Crystal record: Mg2SiAl2 (P2/m)

This crystal was modelled from Mg2GaAl2 (P2/m) by replacing Ga by Zn, then replacing Zn by Si.

How was it computed?
Structure relaxed by PBEsol in our DFT code. Relaxed separately: the hybrid HSE06 (our DFT code), the machine-learned potential PET-OMAD-S and r2SCAN (GPAW).

Computing times, on virtual CPUs of a shared AMD EPYC server
Method | k-points | One run
PBEsol (our DFT code) | 8×12×5 | 32 s on 1 CPU
r2SCAN (GPAW) | 8×12×5 | not given
MS0 (VASP) | 8×12×5 | not given
HSE06 (our DFT code) | 8×11×5 | 74 s on 2 CPUs
PET-OMAD-S | n/a | under 1 s on 1 CPU
One run is the wall time to compute the 5-atom cell from scratch, at fixed geometry with those k-points, plus any analysis of its bands, orbitals and charges, which differs between methods.

A machine-learned potential finds that this structure, once disturbed, distorts and gains at least 9 meV per atom. The relaxed crystal lies within 0.1 Å of the higher symmetry Cmmm. In a test of crystals so near a higher symmetry, about one in twenty had stopped over 1 meV per atom short of its minimum. PBEsol: This metal's shear constants change too much with the k-mesh or smearing to give. HSE06 tends to make a metal's bands too wide and its moments too large, so a GGA is often nearer to measurement. The density of states is a broadened average over interpolated bands, and can be 20% or more from the value at the Fermi level itself.

What does the calculation predict?
Formation energy (eV/atom): PBEsol gives 0.049, HSE06 gives 0.085, PET-OMAD-S gives 0.052, r2SCAN gives 0.089
Volume per atom (Å³): PBEsol gives 17.82, HSE06 gives 17.95, PET-OMAD-S gives 17.74, r2SCAN gives 17.82
Bulk modulus (GPa): PBEsol gives 64, HSE06 gives 65, PET-OMAD-S gives 61
Density of states within 0.4 eV of E_F (states/eV per atom): PBEsol gives 0.39, HSE06 gives 0.32, r2SCAN gives 0.35

It has no band gap in PBEsol. It has none in HSE06 either.

What is known of its stability?
At 0 K, PBEsol finds no imaginary vibration at the zone centre, though PET-OMAD-S finds it unstable, with imaginary vibration in a supercell of 40 atoms (down to 165i cm⁻¹). In PBEsol it is unstable against its elements.

Where are the atoms?
data_Mg2SiAl2
_symmetry_space_group_name_H-M 'P2/m'
_symmetry_Int_Tables_number 10
_cell_length_a 4.298
_cell_length_b 2.964
_cell_length_c 7.31
_cell_angle_alpha 90
_cell_angle_beta 106.94
_cell_angle_gamma 90
loop_
_atom_site_label
_atom_site_fract_x
_atom_site_fract_y
_atom_site_fract_z
Mg1 0.6056 0 0.2102
Al1 0.1953 0.5 0.3887
Si1 0 0.5 0